Relaxed structures: InAl4Sb4P

In InAl4Sb4P, every P atom was replaced by As or Bi. Each began in the structure of InAl4Sb4P, and the atoms and the lattice relaxed within its symmetry.

InAl4Sb4P (Cm), relaxed in HSE06 (our DFT code):
{"group": "Cm", "cell": {"a": 14.256, "b": 4.31, "c": 10.572, "beta": 119.54}, "sites": [["Al", "2a", 0.1014, 0.5, 0.4028], ["Al", "2a", 0.2159, 0, 0.826], ["Al", "2a", 0.294, 0.5, 0.1694], ["Al", "2a", 0.4855, 0.5, 0.0043], ["In", "2a", 0.4031, 0, 0.5951], ["P", "2a", 0.2999, 0.5, 0.9465], ["Sb", "2a", 0.013, 0, 0.7724], ["Sb", "2a", 0.0976, 0.5, 0.1484], ["Sb", "2a", 0.1957, 0, 0.5612], ["Sb", "2a", 0.394, 0, 0.324]]}

InAl4Sb4P (Cm), relaxed in r2SCAN-L (VASP):
{"group": "Cm", "cell": {"a": 14.245, "b": 4.308, "c": 10.581, "beta": 119.56}, "sites": [["Al", "2a", 0.0152, 0, 0.9952], ["Al", "2a", 0.2066, 0, 0.8322], ["Al", "2a", 0.2838, 0.5, 0.1743], ["Al", "2a", 0.3984, 0, 0.5965], ["In", "2a", 0.0962, 0.5, 0.405], ["P", "2a", 0.2004, 0, 0.054], ["Sb", "2a", 0.1064, 0.5, 0.6775], ["Sb", "2a", 0.3044, 0.5, 0.4385], ["Sb", "2a", 0.4026, 0, 0.851], ["Sb", "2a", 0.4861, 0.5, 0.2257]]}

InAl4Sb4P (Cm), relaxed in PBEsol+D3(BJ) (SIESTA):
{"group": "Cm", "cell": {"a": 14.147, "b": 4.288, "c": 10.49, "beta": 119.66}, "sites": [["Al", "2a", 0.1023, 0.5, 0.4036], ["Al", "2a", 0.2166, 0, 0.8274], ["Al", "2a", 0.2933, 0.5, 0.1682], ["Al", "2a", 0.485, 0.5, 0.0048], ["In", "2a", 0.4033, 0, 0.5945], ["P", "2a", 0.2989, 0.5, 0.9447], ["Sb", "2a", 0.0132, 0, 0.7731], ["Sb", "2a", 0.0976, 0.5, 0.1485], ["Sb", "2a", 0.196, 0, 0.5624], ["Sb", "2a", 0.3937, 0, 0.3228]]}

InAl4Sb4As (Cm), relaxed in PBEsol (our DFT code):
{"group": "Cm", "cell": {"a": 14.339, "b": 4.339, "c": 10.615, "beta": 119.59}, "sites": [["Al", "2a", 0.1005, 0.5, 0.4016], ["Al", "2a", 0.212, 0, 0.8192], ["Al", "2a", 0.2951, 0.5, 0.1766], ["Al", "2a", 0.4907, 0.5, 0.0054], ["As", "2a", 0.3001, 0.5, 0.9462], ["In", "2a", 0.402, 0, 0.5962], ["Sb", "2a", 0.0116, 0, 0.7699], ["Sb", "2a", 0.0989, 0.5, 0.1498], ["Sb", "2a", 0.1943, 0, 0.5574], ["Sb", "2a", 0.3949, 0, 0.3277]]}

InAl4Sb4As (Cm), relaxed in r2SCAN (our DFT code):
{"group": "Cm", "cell": {"a": 14.389, "b": 4.349, "c": 10.657, "beta": 119.55}, "sites": [["Al", "2a", 0.1002, 0.5, 0.4014], ["Al", "2a", 0.212, 0, 0.819], ["Al", "2a", 0.2952, 0.5, 0.1767], ["Al", "2a", 0.4908, 0.5, 0.0051], ["As", "2a", 0.3005, 0.5, 0.9468], ["In", "2a", 0.4018, 0, 0.5962], ["Sb", "2a", 0.0119, 0, 0.7701], ["Sb", "2a", 0.0988, 0.5, 0.15], ["Sb", "2a", 0.194, 0, 0.5571], ["Sb", "2a", 0.3948, 0, 0.3277]]}

InAl4Sb4As (Cm), relaxed in r2SCAN-L (VASP):
{"group": "Cm", "cell": {"a": 14.372, "b": 4.343, "c": 10.651, "beta": 119.53}, "sites": [["Al", "2a", 0.0095, 0, 0.9949], ["Al", "2a", 0.2055, 0, 0.8244], ["Al", "2a", 0.288, 0.5, 0.1807], ["Al", "2a", 0.3991, 0, 0.5976], ["As", "2a", 0.1997, 0, 0.0536], ["In", "2a", 0.0979, 0.5, 0.4044], ["Sb", "2a", 0.1052, 0.5, 0.6737], ["Sb", "2a", 0.306, 0.5, 0.4422], ["Sb", "2a", 0.4014, 0, 0.8497], ["Sb", "2a", 0.4877, 0.5, 0.2289]]}

InAl4Sb4As (Cm), relaxed in PBEsol+D3(BJ) (SIESTA):
{"group": "Cm", "cell": {"a": 14.274, "b": 4.319, "c": 10.567, "beta": 119.6}, "sites": [["Al", "2a", 0.0091, 0, 0.9943], ["Al", "2a", 0.2051, 0, 0.8234], ["Al", "2a", 0.288, 0.5, 0.1808], ["Al", "2a", 0.3992, 0, 0.5981], ["As", "2a", 0.2002, 0, 0.0543], ["In", "2a", 0.0982, 0.5, 0.4043], ["Sb", "2a", 0.1051, 0.5, 0.6726], ["Sb", "2a", 0.3058, 0.5, 0.4425], ["Sb", "2a", 0.401, 0, 0.8499], ["Sb", "2a", 0.4884, 0.5, 0.2298]]}

InAl4BiSb4 (Cm), relaxed in PBEsol (our DFT code):
{"group": "Cm", "cell": {"a": 14.683, "b": 4.434, "c": 10.841, "beta": 119.52}, "sites": [["Al", "2a", 0.007, 0, 0.0081], ["Al", "2a", 0.0965, 0.5, 0.3965], ["Al", "2a", 0.1991, 0, 0.7959], ["Al", "2a", 0.2993, 0.5, 0.1994], ["Bi", "2a", 0.3024, 0.5, 0.9483], ["In", "2a", 0.3982, 0, 0.6004], ["Sb", "2a", 0.0075, 0, 0.7632], ["Sb", "2a", 0.103, 0.5, 0.1541], ["Sb", "2a", 0.1892, 0, 0.5437], ["Sb", "2a", 0.3979, 0, 0.3404]]}

InAl4BiSb4 (Cm), relaxed in r2SCAN (our DFT code):
{"group": "Cm", "cell": {"a": 14.738, "b": 4.447, "c": 10.883, "beta": 119.48}, "sites": [["Al", "2a", 0.0069, 0, 0.008], ["Al", "2a", 0.0965, 0.5, 0.3965], ["Al", "2a", 0.1991, 0, 0.7961], ["Al", "2a", 0.2992, 0.5, 0.1991], ["Bi", "2a", 0.3024, 0.5, 0.9482], ["In", "2a", 0.3982, 0, 0.6004], ["Sb", "2a", 0.0078, 0, 0.7637], ["Sb", "2a", 0.103, 0.5, 0.1542], ["Sb", "2a", 0.1891, 0, 0.544], ["Sb", "2a", 0.3979, 0, 0.3399]]}

InAl4BiSb4 (Cm), relaxed in r2SCAN-L (VASP):
{"group": "Cm", "cell": {"a": 14.731, "b": 4.443, "c": 10.874, "beta": 119.47}, "sites": [["Al", "2a", 0.0073, 0, 0.0086], ["Al", "2a", 0.096, 0.5, 0.3965], ["Al", "2a", 0.1994, 0, 0.7958], ["Al", "2a", 0.2987, 0.5, 0.199], ["Bi", "2a", 0.3026, 0.5, 0.9482], ["In", "2a", 0.3985, 0, 0.6003], ["Sb", "2a", 0.0086, 0, 0.7647], ["Sb", "2a", 0.1029, 0.5, 0.1546], ["Sb", "2a", 0.1886, 0, 0.5435], ["Sb", "2a", 0.3975, 0, 0.339]]}

InAl4BiSb4 (Cm), relaxed in PBEsol+D3(BJ) (SIESTA):
{"group": "Cm", "cell": {"a": 14.606, "b": 4.41, "c": 10.784, "beta": 119.52}, "sites": [["Al", "2a", 0.0069, 0, 0.0083], ["Al", "2a", 0.0967, 0.5, 0.3966], ["Al", "2a", 0.1993, 0, 0.796], ["Al", "2a", 0.2991, 0.5, 0.1994], ["Bi", "2a", 0.3025, 0.5, 0.9485], ["In", "2a", 0.398, 0, 0.6], ["Sb", "2a", 0.0075, 0, 0.7633], ["Sb", "2a", 0.1029, 0.5, 0.1541], ["Sb", "2a", 0.1892, 0, 0.5437], ["Sb", "2a", 0.398, 0, 0.3402]]}
